Relaxed structures: B3As2Sb

In B3As2Sb, one As atom in 12 (site 1 of 3) was replaced by S or Ge. All runs used one cell of 36 atoms, in which the atoms and the lattice relaxed.

S substituting for As (site 1 of 3) in B3As2Sb (Cm), 1 in 12, spin-polarized, relaxed in PBE (VASP):
36
Lattice="5.3097 5.2479 -2.4396 5.3097 -5.2479 -2.4396 -0.085 0 -9.9393" pbc="T T T"
B 8.763 -1.749 -12.371
B 5.266 1.834 -12.362
B 5.266 5.164 -12.362
B 8.609 1.821 -12.291
As 5.181 3.499 -11.167
Sb 5.223 -3.473 -11.093
Sb 5.223 -0.025 -11.093
As 8.773 0.003 -11.084
B 6.952 3.499 -10.114
B 7.106 -3.38 -9.859
B 3.299 -0.072 -9.851
B 7.106 -0.118 -9.859
B 10.514 0.012 -9.812
S 3.207 -1.749 -8.789
Sb 7.065 1.763 -8.673
As 7.135 -1.749 -8.616
As 3.463 1.746 -8.645
B 5.204 1.737 -7.372
B 5.658 -1.749 -7.204
Sb 1.755 -0.014 -6.233
As 5.295 3.499 -6.184
As 5.327 -3.474 -6.141
As 5.327 -0.024 -6.141
Sb 8.834 0.024 -6.147
B 3.563 3.499 -5.062
B 3.609 -3.375 -4.965
B 3.609 -0.123 -4.965
B 6.99 -3.528 -4.835
B 6.99 0.029 -4.835
As 3.551 -1.749 -3.711
As 7.047 -1.749 -3.668
Sb 3.525 1.725 -3.708
As 7.039 1.775 -3.651
B 5.285 -1.749 -2.562
B 1.77 -1.749 -2.493
As 1.729 -0.026 -1.211

Ge substituting for As (site 1 of 3) in B3As2Sb (Cm), 1 in 12, relaxed in PBE (VASP):
36
Lattice="5.2803 5.2783 -2.4894 5.2803 -5.2783 -2.4894 0.0036 0 -9.9501" pbc="T T T"
B 8.72 1.746 -12.373
B 5.378 1.869 -12.439
B 5.378 5.168 -12.439
Sb 5.277 -3.532 -11.19
Sb 5.277 0.013 -11.19
As 8.795 -0.023 -11.196
As 5.294 3.519 -11.202
B 7.019 3.519 -10.075
B 3.531 3.519 -9.961
B 7.131 -3.408 -9.948
B 7.131 -0.111 -9.948
B 3.44 0.013 -9.884
B 10.479 0.016 -9.89
Ge 3.512 -1.759 -8.709
As 7.056 -1.759 -8.712
As 3.515 1.782 -8.707
Sb 7.04 1.758 -8.719
B 8.798 -1.759 -7.589
B 5.297 -1.759 -7.483
B 5.199 1.743 -7.4
As 5.278 -3.482 -6.215
Sb 1.76 0.001 -6.229
As 5.278 -0.036 -6.215
Sb 8.804 0.01 -6.224
As 5.271 3.519 -6.225
B 3.608 -3.407 -4.977
B 3.608 -0.112 -4.977
B 6.953 -3.532 -4.915
B 6.953 0.013 -4.915
As 3.536 -1.759 -3.745
As 7.017 -1.759 -3.734
Sb 3.523 1.749 -3.734
As 7.046 1.782 -3.72
B 5.263 -1.759 -2.603
B 1.783 -1.759 -2.499
As 1.766 -0.022 -1.231
